SrIr2CuGa4 (R-3m)

The starting structure is a calculated one from the Alexandria database (agm004797674).

How was it computed?
Our DFT code relaxed the cell in r2SCAN, with our DFT code's soft PAW datasets, plane waves to 500 eV, Gaussian smearing of 0.1 eV. A copy was also relaxed with PBEsol (our DFT code) and the machine-learned potential PET-OMat-S.

Computing times, on virtual CPUs of a shared AMD EPYC server
Method | k-points | One run
r2SCAN (our DFT code) | 11×11×11 | 2.5 min on 1 CPU
r2SCAN (VASP) | 11×11×11 | not given
PBEsol (our DFT code) | 11×11×11 | 1.8 min on 1 CPU
r2SCAN+SOC (our DFT code) | 11×11×11 | 2.6 min on 4 CPUs
HSE06 (our DFT code) | 10×10×10 | 1.7 min on 16 CPUs
PET-OMat-S | n/a | under 1 s on 1 CPU
One run is the wall time to compute the 8-atom cell from scratch, at fixed geometry with those k-points, plus any analysis of its bands, orbitals and charges, which differs between methods.

The density of states is a broadened average over interpolated bands, and can be 20% or more from the value at the Fermi level itself.

Where are the atoms?
{"space_group": "R-3m (No. 166, hexagonal axes)", "abc_angstrom": [4.238, 4.238, 27.685], "angles": [90, 90, 120], "sites": [["Cu", "3b", 0, 0, 0.5], ["Ga", "6c", 0, 0, 0.1322], ["Ga", "6c", 0, 0, 0.4077], ["Sr", "3a", 0, 0, 0], ["Ir", "6c", 0, 0, 0.225]]}

What is known of its stability?
At 0 K, PBEsol finds no imaginary vibration at the zone centre.

What does the calculation predict?
Property | Method and value
Formation energy (eV/atom) | r2SCAN gives −0.429, PBEsol gives −0.380, PET-OMat-S gives −0.372
Volume per atom (Å³) | r2SCAN gives 17.94, PBEsol gives 17.56, PET-OMat-S gives 18.36
Bulk modulus (GPa) | PBEsol gives 90, PET-OMat-S gives 76
Density of states at E_F (states/eV per atom) | r2SCAN gives 0.42, PBEsol gives 0.47
Shear modulus (GPa) | PBEsol gives 29, PET-OMat-S gives 24
Debye temperature from elasticity (K) | PBEsol gives 223, PET-OMat-S gives 206
Highest phonon at Γ (cm⁻¹) | PBEsol gives 211, PET-OMat-S gives 194

It has no band gap in r2SCAN. It has none in HSE06 either.